Relaxed structures: Ta3B4

In Ta3B4, one Ta atom in 15 (7-fold site) was replaced by Cu, Y or Pd. All runs used one cell of 35 atoms, in which the atoms and the lattice relaxed.

Cu substituting for Ta (7-fold site) in Ta3B4 (Immm), 1 in 15, relaxed in r2SCAN:
35
Lattice="6.2203 3.2911 0 3.1094 -6.5807 0 -4.6649 1.6448 -6.9912" pbc="T T T"
Ta 1.558 -1.647 -6.981
Ta -4.653 1.649 -6.99
Ta -1.567 1.641 -6.99
Ta 1.552 1.647 -6.981
B 0.001 -3.311 -6.077
B -3.112 0.02 -6.077
B -0.013 -0.002 -6.089
B 3.123 0.002 -6.089
B 0 3.291 -6.094
B 1.543 -3.294 -5.134
B -1.575 0.003 -5.139
B 1.555 0 -5.133
B 4.685 -0.003 -5.139
B 1.567 3.294 -5.134
Cu 0 -4.936 -4.414
Ta 0 -1.635 -4.4
Ta 3.132 -1.645 -4.401
Ta -0.022 1.645 -4.401
Ta 3.11 1.636 -4.4
Ta 1.538 -3.298 -2.602
Ta 4.681 -3.282 -2.602
Ta 1.555 0 -2.587
Ta 4.675 -0.011 -2.592
Ta 4.656 3.303 -2.592
B 3.118 -4.925 -1.873
B 3.102 -1.656 -1.873
B -0.009 -1.635 -1.876
B 3.119 1.636 -1.876
B 6.22 -1.645 -1.795
B 4.667 -4.928 -0.903
B 1.552 -1.653 -0.903
B 4.667 -1.648 -0.893
B 7.772 -1.641 -0.893
B 4.665 1.646 -0.908
Ta 3.11 -3.29 -0.007

Cu substituting for Ta (7-fold site) in Ta3B4 (Immm), 1 in 15, relaxed in PBEsol:
35
Lattice="6.2026 3.275 0 3.1006 -6.5485 0 -4.6516 1.6368 -6.9701" pbc="T T T"
Ta 1.553 -1.64 -6.959
Ta 1.548 1.641 -6.959
B 0.001 -3.294 -6.058
B -3.103 0.019 -6.058
B -0.013 0 -6.069
B 3.114 0.001 -6.069
B 0 3.274 -6.073
B 1.539 -3.278 -5.114
B -1.57 0.004 -5.12
B 1.551 0 -5.116
B 4.671 -0.003 -5.12
B 1.562 3.278 -5.114
Cu 0 -4.912 -4.42
Ta 0 -1.626 -4.384
Ta 3.121 -1.637 -4.384
Ta -0.019 1.638 -4.384
Ta 3.102 1.626 -4.384
Ta 1.533 -3.283 -2.595
Ta 4.669 -3.265 -2.595
Ta 1.551 0 -2.581
Ta 4.663 -0.013 -2.587
Ta 4.641 3.288 -2.587
B 3.108 -4.9 -1.869
B -0.009 -1.628 -1.873
B 3.093 -1.648 -1.869
B 3.111 1.628 -1.873
B 6.202 -1.637 -1.787
B 4.654 -4.904 -0.9
B 1.548 -1.644 -0.9
B 4.653 -1.64 -0.89
B 7.751 -1.633 -0.89
B 4.652 1.638 -0.907
Ta 3.101 -3.274 -0.005
Ta 0.01 0.004 0
Ta 3.091 -0.004 0

Cu substituting for Ta (7-fold site) in Ta3B4 (Immm), 1 in 15, relaxed in HSE06:
35
Lattice="6.2155 3.2889 0 3.1069 -6.5761 0 -4.6612 1.6436 -6.9795" pbc="T T T"
Ta 1.556 -1.645 -6.969
Ta -4.648 1.647 -6.977
Ta -1.567 1.64 -6.977
Ta 1.551 1.646 -6.969
B 0.001 -3.308 -6.069
B -3.109 0.02 -6.069
B -0.012 -0.002 -6.079
B 3.12 0.003 -6.079
B 0 3.288 -6.084
B 1.544 -3.289 -5.128
B -1.571 0 -5.133
B 1.554 0 -5.124
B 4.679 0.001 -5.133
B 1.564 3.289 -5.128
Cu -0.001 -4.932 -4.389
Ta 0.001 -1.635 -4.392
Ta 3.13 -1.644 -4.394
Ta -0.022 1.644 -4.394
Ta 3.106 1.636 -4.392
Ta 1.539 -3.294 -2.597
Ta 4.676 -3.281 -2.597
Ta 1.554 0 -2.582
Ta 4.669 -0.009 -2.586
Ta 4.654 3.298 -2.586
B 3.115 -4.922 -1.871
B 3.099 -1.654 -1.871
B -0.009 -1.634 -1.874
B 3.116 1.634 -1.874
B 6.215 -1.643 -1.789
B 4.663 -4.923 -0.902
B 1.551 -1.652 -0.902
B 4.664 -1.648 -0.891
B 7.766 -1.639 -0.891
B 4.662 1.645 -0.908
Ta 3.107 -3.288 -0.009

Y substituting for Ta (7-fold site) in Ta3B4 (Immm), 1 in 15, relaxed in r2SCAN:
35
Lattice="6.28 3.3145 0 3.1417 -6.6321 0 -4.7109 1.6588 -7.063" pbc="T T T"
B 0.002 -3.28 -6.181
B -3.142 -0.035 -6.181
B -0.001 -0.007 -6.158
B 3.141 0.006 -6.158
B -0.001 3.316 -6.164
B 1.594 -3.28 -5.225
B -1.552 -0.043 -5.227
B 1.57 0 -5.19
B 4.693 0.042 -5.227
B 1.547 3.28 -5.225
Ta 3.133 -1.65 -4.451
Ta 0.008 1.65 -4.451
Y 0.001 -4.974 -4.398
Ta 0.009 -1.651 -4.445
Ta 3.131 1.65 -4.445
Ta 1.583 -3.301 -2.59
Ta 4.699 -3.332 -2.59
Ta 1.57 0 -2.603
Ta 4.689 0.017 -2.58
Ta 4.732 3.297 -2.58
B 3.146 -4.968 -1.885
B -0.001 -1.658 -1.88
B 3.136 -1.664 -1.885
B 3.142 1.657 -1.88
B 6.281 -1.659 -1.81
B 4.716 -4.97 -0.91
B 1.566 -1.662 -0.91
B 4.706 -1.665 -0.898
B 7.856 -1.654 -0.898
B 4.71 1.657 -0.903
Ta 3.141 -6.624 -0.005
Ta 3.141 -3.316 -0.006
Ta 6.285 -3.308 -0.002
Ta 3.141 -0.009 -0.005
Ta 6.277 -0.01 -0.002

Y substituting for Ta (7-fold site) in Ta3B4 (Immm), 1 in 15, relaxed in PBEsol:
35
Lattice="6.2603 3.2979 0 3.132 -6.5993 0 -4.6962 1.6507 -7.0375" pbc="T T T"
B 0.002 -3.265 -6.155
B -3.132 -0.033 -6.155
B -0.001 -0.006 -6.134
B 3.131 0.005 -6.134
B -0.001 3.299 -6.14
B 1.587 -3.266 -5.202
B -1.548 -0.041 -5.203
B 1.565 0 -5.169
B 4.679 0.04 -5.203
B 1.543 3.265 -5.202
Y 0.001 -4.949 -4.382
Ta 0.008 -1.643 -4.428
Ta 3.122 -1.643 -4.433
Ta 0.008 1.642 -4.433
Ta 3.122 1.642 -4.428
Ta 1.577 -3.285 -2.585
Ta 4.685 -3.315 -2.585
Ta 1.565 0 -2.596
Ta 4.675 0.015 -2.576
Ta 4.716 3.282 -2.576
B 3.135 -4.945 -1.88
B -0.001 -1.65 -1.875
B 3.127 -1.655 -1.88
B 3.132 1.649 -1.875
B 6.261 -1.651 -1.805
B 4.701 -4.946 -0.908
B 1.561 -1.654 -0.908
B 4.691 -1.656 -0.897
B 7.832 -1.646 -0.897
B 4.695 1.649 -0.902
Ta 3.132 -6.592 -0.004
Ta 3.131 -3.3 -0.006
Ta 6.265 -3.293 -0.002
Ta 3.131 -0.008 -0.004
Ta 6.258 -0.009 -0.002

Y substituting for Ta (7-fold site) in Ta3B4 (Immm), 1 in 15, relaxed in HSE06:
35
Lattice="6.2735 3.3093 0 3.1384 -6.6217 0 -4.7059 1.6562 -7.0478" pbc="T T T"
B 0.002 -3.277 -6.167
B -3.139 -0.033 -6.167
B -0.001 -0.007 -6.145
B 3.138 0.006 -6.145
B -0.001 3.311 -6.15
B 1.591 -3.277 -5.211
B -1.551 -0.041 -5.213
B 1.569 0 -5.178
B 4.688 0.041 -5.213
B 1.546 3.276 -5.211
Y 0.001 -4.966 -4.394
Ta 0.009 -1.649 -4.435
Ta 3.131 -1.648 -4.442
Ta 0.006 1.647 -4.442
Ta 3.128 1.649 -4.435
Ta 1.58 -3.297 -2.585
Ta 4.695 -3.326 -2.585
Ta 1.569 0 -2.597
Ta 4.684 0.015 -2.575
Ta 4.727 3.293 -2.575
B 3.144 -4.96 -1.882
B -0.001 -1.655 -1.877
B 3.132 -1.662 -1.882
B 3.139 1.654 -1.877
B 6.274 -1.656 -1.809
B 4.711 -4.962 -0.908
B 1.564 -1.66 -0.908
B 4.702 -1.662 -0.897
B 7.847 -1.651 -0.897
B 4.705 1.654 -0.902
Ta 3.137 -6.614 -0.004
Ta 3.138 -3.311 -0.006
Ta 6.278 -3.304 -0.002
Ta 3.138 -0.008 -0.004
Ta 6.271 -0.009 -0.002

Pd substituting for Ta (7-fold site) in Ta3B4 (Immm), 1 in 15, relaxed in r2SCAN:
35
Lattice="6.2345 3.2955 0 3.1159 -6.5885 0 -4.6752 1.6465 -7.0128" pbc="T T T"
Ta 1.564 -1.647 -6.991
Ta 1.553 1.648 -6.991
B 0 -3.282 -6.118
B -3.118 -0.013 -6.118
B -0.011 0.001 -6.1
B 3.128 0 -6.1
B 0.001 3.295 -6.111
B -1.56 -0.019 -5.159
B 4.677 0.019 -5.159
B 1.566 -3.269 -5.15
B 1.558 0 -5.14
B 1.551 3.27 -5.15
Pd -0.001 -4.942 -4.494
Ta -0.002 -1.631 -4.406
Ta 3.14 -1.646 -4.406
Ta -0.023 1.646 -4.406
Ta 3.119 1.632 -4.406
Ta 1.549 -3.302 -2.599
Ta 4.684 -3.286 -2.599
Ta 1.558 0 -2.598
Ta 4.692 -0.01 -2.595
Ta 4.659 3.306 -2.595
B 3.122 -4.936 -1.878
B 3.111 -1.652 -1.878
B -0.008 -1.636 -1.883
B 3.125 1.637 -1.883
B 6.234 -1.646 -1.764
B 4.679 -4.934 -0.907
B 1.554 -1.654 -0.907
B 4.676 -1.65 -0.886
B 7.791 -1.643 -0.886
B 4.676 1.648 -0.912
Ta 3.116 -3.294 0
Ta 0.003 0.004 -0.021
Ta 3.114 -0.003 -0.021

Pd substituting for Ta (7-fold site) in Ta3B4 (Immm), 1 in 15, relaxed in PBEsol:
35
Lattice="6.2166 3.2784 0 3.1069 -6.5541 0 -4.6617 1.6378 -6.9928" pbc="T T T"
Ta -1.554 -1.639 -6.991
Ta 1.559 -1.64 -6.972
Ta 1.55 1.641 -6.972
B 0.001 -3.265 -6.1
B -3.109 -0.013 -6.1
B -0.011 0.002 -6.081
B 3.119 -0.002 -6.081
B 0.001 3.277 -6.091
B 1.56 -3.253 -5.131
B -1.557 -0.018 -5.141
B 1.554 0 -5.125
B 4.665 0.018 -5.141
B 1.548 3.254 -5.131
Pd -0.001 -4.916 -4.487
Ta -0.002 -1.621 -4.392
Ta 3.128 -1.637 -4.392
Ta -0.02 1.638 -4.392
Ta 3.11 1.622 -4.392
Ta 1.543 -3.286 -2.593
Ta 4.672 -3.268 -2.593
Ta 1.554 0 -2.592
Ta 4.68 -0.012 -2.59
Ta 4.645 3.291 -2.59
B 3.112 -4.91 -1.874
B -0.008 -1.628 -1.88
B 3.102 -1.643 -1.874
B 3.116 1.629 -1.88
B 6.216 -1.638 -1.761
B 4.665 -4.909 -0.905
B 1.55 -1.644 -0.905
B 4.662 -1.641 -0.885
B 7.77 -1.634 -0.885
B 4.662 1.64 -0.91
Ta 0.002 0.003 -0.021
Ta 3.106 -0.003 -0.021

Pd substituting for Ta (7-fold site) in Ta3B4 (Immm), 1 in 15, relaxed in HSE06:
35
Lattice="6.2292 3.2924 0 3.113 -6.5817 0 -4.6711 1.6447 -6.9985" pbc="T T T"
Ta -1.557 -1.646 -6.997
Ta 1.562 -1.646 -6.975
Ta 1.552 1.647 -6.975
B -0.001 -3.28 -6.106
B -3.114 -0.012 -6.106
B -0.011 0.002 -6.086
B 3.126 -0.001 -6.086
B 0.001 3.291 -6.097
B 1.564 -3.266 -5.137
B -1.559 -0.018 -5.146
B 1.557 0 -5.128
B 4.673 0.019 -5.146
B 1.55 3.267 -5.137
Pd -0.001 -4.937 -4.497
Ta -0.001 -1.627 -4.397
Ta 3.136 -1.644 -4.396
Ta -0.022 1.645 -4.396
Ta 3.116 1.628 -4.397
Ta 1.547 -3.301 -2.595
Ta 4.68 -3.28 -2.595
Ta 1.557 0 -2.592
Ta 4.689 -0.011 -2.591
Ta 4.654 3.304 -2.591
B 3.119 -4.931 -1.876
B -0.009 -1.633 -1.883
B 3.108 -1.65 -1.876
B 3.123 1.634 -1.883
B 6.228 -1.644 -1.754
B 4.675 -4.928 -0.905
B 1.552 -1.653 -0.905
B 4.672 -1.649 -0.882
B 7.784 -1.64 -0.882
B 4.672 1.647 -0.912
Ta 0.003 0.003 -0.022
Ta 3.112 -0.003 -0.022

Pd substituting for Ta (7-fold site) in Ta3B4 (Immm), 1 in 15, relaxed in HSEsol:
35
Lattice="6.2049 3.2722 0 3.1007 -6.5412 0 -4.6528 1.6345 -6.9677" pbc="T T T"
Ta -1.551 -1.636 -6.965
Ta 1.556 -1.637 -6.944
Ta 1.546 1.637 -6.944
B -0.001 -3.26 -6.078
B -3.102 -0.012 -6.078
B -0.011 0.002 -6.058
B 3.113 -0.002 -6.058
B 0.001 3.271 -6.07
B 1.557 -3.247 -5.111
B -1.553 -0.017 -5.12
B 1.551 0 -5.104
B 4.655 0.017 -5.12
B 1.545 3.248 -5.111
Pd -0.001 -4.906 -4.481
Ta -0.002 -1.617 -4.377
Ta 3.123 -1.634 -4.375
Ta -0.021 1.635 -4.375
Ta 3.104 1.618 -4.377
Ta 1.541 -3.281 -2.585
Ta 4.662 -3.26 -2.585
Ta 1.551 0 -2.582
Ta 4.672 -0.012 -2.582
Ta 4.635 3.285 -2.582
B 3.107 -4.901 -1.869
B -0.009 -1.623 -1.877
B 3.096 -1.64 -1.869
B 3.111 1.624 -1.877
B 6.204 -1.634 -1.75
B 4.656 -4.898 -0.902
B 1.546 -1.642 -0.902
B 4.654 -1.639 -0.879
B 7.754 -1.63 -0.879
B 4.653 1.636 -0.908
Ta 0.002 0.003 -0.023
Ta 3.1 -0.002 -0.023
